Crystal record: Co3Ni2Si10 (R-3m)

The starting structure is that of CoSi2 (Fm-3m), with 2/5 of the Co replaced by Ni in one ordered arrangement.

Method
The geometry is from LDA (VASP, 450 eV cutoff) under symmetry constraints. Values from the machine-learned potential PET-OMat-S follow a separate relaxation.

Computing times, on virtual CPUs of a shared server
Method | k-points | One run
LDA (VASP) | 10×10×10 | 4.8 min on 16 CPUs
PET-OMat-S | n/a | under 1 s on 1 CPU
One run is the wall time to compute the 15-atom cell from scratch, at fixed geometry with those k-points, plus any analysis of its bands, orbitals and charges, which differs between methods.

The density of states is a broadened average over interpolated bands, and can be 20% or more from the value at the Fermi level itself. The properties listed below are for a state with no moment on Co or Ni.

Structure
The crystal is trigonal, R-3m (No. 166, hexagonal axes), with a = 3.746 Å, c = 45.993 Å. Its sites are Si 6c (0, 0, 0.4511), 6c (0, 0, 0.2491), 6c (0, 0, 0.1504), 6c (0, 0, 0.3493), 6c (0, 0, 0.0493); Co 6c (0, 0, 0.2002), 3a (0, 0, 0); Ni 6c (0, 0, 0.4000).

Stability
At 0 K, PET-OMat-S finds no imaginary vibration in a supercell of 60 atoms.

Properties
Property | Method and value
Formation energy (eV/atom) | LDA gives −0.588, PET-OMat-S gives −0.433
Volume per atom (Å³) | LDA gives 12.42, PET-OMat-S gives 12.92
Bulk modulus (GPa) | PET-OMat-S gives 157
Density of states within 0.4 eV of E_F (states/eV per atom) | LDA gives 0.21

It has no band gap in LDA. The tight-binding model GFN1-xTB disagrees on the volume per atom, giving 14.07 Å³.